Crystal record: Co4As4SeS3 (R3)

Co4As4SeS3 was built from CoPS (P213) by replacing 25% of the S by Se in an ordered pattern, then replacing P by As.

Method
Structure relaxed by HSE06 in our DFT code. Also run on that structure: G0W0@HSE06 (VASP).

Computing times, on virtual CPUs of a shared AMD EPYC server
Method | k-points | One run
HSE06 (our DFT code) | 3×3×3 | 93 s on 1 CPU
r2SCAN (our DFT code) | 5×5×5 | 76 s on 1 CPU
mBJ (VASP) | 5×5×5 | not given
TASK (VASP) | 5×5×5 | not given
PBE0-1/3 (our DFT code) | 3×3×3 | 98 s on 1 CPU
G0W0@HSE06 (VASP) | 3×3×3 | not given
evGW0@PBEsol (VASP) | 3×3×3 | not given
One run is the wall time to compute the 12-atom cell from scratch, at fixed geometry with those k-points, plus any analysis of its bands, orbitals and charges, which differs between methods. Semilocal runs correct the energies, forces and stresses of HSE06 (our DFT code) and PBE0-1/3 (our DFT code) for a coarse k-mesh, and a single run's time leaves them out.

The G0W0@HSE06 gap is rough, as its basis and k-mesh aren't fully converged. The properties listed below are for a state with no moment on Co. The formation energy's elemental references include the S8 molecule. The HSE06 k-mesh is coarse, which can put its gap about 0.05 eV off.

Structure
The crystal is trigonal (R3). Its primitive cell in POSCAR format:
Co4As4SeS3
1.0
0 -3.2165 4.5736
-3.9608 -3.2165 -2.2868
3.9608 -3.2165 -2.2868
As Se S Co
4 1 3 4
Direct
0.8752 0.8752 0.8752
0.6319 0.1294 0.3682
0.3682 0.6319 0.1294
0.1294 0.3682 0.6319
0.6301 0.6301 0.6301
0.8667 0.3668 0.1334
0.1334 0.8667 0.3668
0.3668 0.1334 0.8667
0.2439 0.2439 0.2439
0.25 0.7588 0.7456
0.7456 0.25 0.7588
0.7588 0.7456 0.25

Properties
Property | Method and value
Band gap (eV) | HSE06 gives 1.66, G0W0@HSE06 gives 2.21
Formation energy (eV/atom) | HSE06 gives −0.464
Volume per atom (Å³) | HSE06 gives 14.57

In HSE06 the gap is indirect. The self-consistent evGW0@PBEsol in the program VASP gives a band gap of 1.33 eV. LDA in the program GPAW disagrees on the band gap, giving 0.80 eV. PBEsol in our DFT code disagrees on the band gap, giving 0.80 eV.

Stability
At 0 K, HSE06 finds no imaginary vibration at the zone centre.